Relaxed structures: Au2In

In Au2In, every Au atom was replaced by Cu or Ag. Each began in the structure of Au2In, and the atoms and the lattice relaxed within its symmetry.

Au2In (P63/mmc), unstable to distortion according to a learned potential, relaxed in PBE (GPAW):
{"group": "P6_3/mmc", "cell": {"a": 4.833, "c": 5.844}, "sites": [["Au", "2a", 0, 0, 0], ["Au", "2c", "1/3", "2/3", 0.25], ["In", "2d", "1/3", "2/3", 0.75]]}

Au2In (P63/mmc), unstable to distortion according to a learned potential, relaxed in optB86b-vdW (VASP):
{"group": "P6_3/mmc", "cell": {"a": 4.789, "c": 5.774}, "sites": [["Au", "2a", 0, 0, 0], ["Au", "2c", "1/3", "2/3", 0.25], ["In", "2d", "1/3", "2/3", 0.75]]}

Au2In (P63/mmc), unstable to distortion according to a learned potential, relaxed in vdW-DF-C09 (SIESTA):
{"group": "P6_3/mmc", "cell": {"a": 4.766, "c": 5.748}, "sites": [["Au", "2a", 0, 0, 0], ["Au", "2c", "1/3", "2/3", 0.25], ["In", "2d", "1/3", "2/3", 0.75]]}

Cu2In (P63/mmc), unstable to distortion according to a learned potential, relaxed in optB86b-vdW (VASP):
{"group": "P6_3/mmc", "cell": {"a": 4.431, "c": 5.339}, "sites": [["Cu", "2a", 0, 0, 0], ["Cu", "2c", "1/3", "2/3", 0.25], ["In", "2d", "1/3", "2/3", 0.75]]}

Cu2In (P63/mmc), unstable to distortion according to a learned potential, relaxed in vdW-DF-C09 (SIESTA):
{"group": "P6_3/mmc", "cell": {"a": 4.407, "c": 5.305}, "sites": [["Cu", "2a", 0, 0, 0], ["Cu", "2c", "1/3", "2/3", 0.25], ["In", "2d", "1/3", "2/3", 0.75]]}

Ag2In (P63/mmc), unstable to distortion according to a learned potential, relaxed in PBE (GPAW) (doubtful):
{"group": "P6_3/mmc", "cell": {"a": 4.819, "c": 5.861}, "sites": [["Ag", "2a", 0, 0, 0], ["Ag", "2c", "1/3", "2/3", 0.25], ["In", "2d", "1/3", "2/3", 0.75]]}

Ag2In (P63/mmc), unstable to distortion according to a learned potential, relaxed in optB86b-vdW (VASP):
{"group": "P6_3/mmc", "cell": {"a": 4.769, "c": 5.784}, "sites": [["Ag", "2a", 0, 0, 0], ["Ag", "2c", "1/3", "2/3", 0.25], ["In", "2d", "1/3", "2/3", 0.75]]}

Ag2In (P63/mmc), unstable to distortion according to a learned potential, relaxed in vdW-DF-C09 (SIESTA):
{"group": "P6_3/mmc", "cell": {"a": 4.744, "c": 5.753}, "sites": [["Ag", "2a", 0, 0, 0], ["Ag", "2c", "1/3", "2/3", 0.25], ["In", "2d", "1/3", "2/3", 0.75]]}

Cu2In (P63/mmc), held on the lattice of Au2In, relaxed in optB86b-vdW (VASP):
{"group": "P6_3/mmc", "cell": {"a": 4.789, "c": 5.773}, "sites": [["Cu", "2a", 0, 0, 0], ["Cu", "2c", "1/3", "2/3", 0.25], ["In", "2d", "1/3", "2/3", 0.75]]}

Cu2In (P63/mmc), held on the lattice of Au2In, relaxed in vdW-DF-C09 (SIESTA):
{"group": "P6_3/mmc", "cell": {"a": 4.767, "c": 5.747}, "sites": [["Cu", "2a", 0, 0, 0], ["Cu", "2c", "1/3", "2/3", 0.25], ["In", "2d", "1/3", "2/3", 0.75]]}
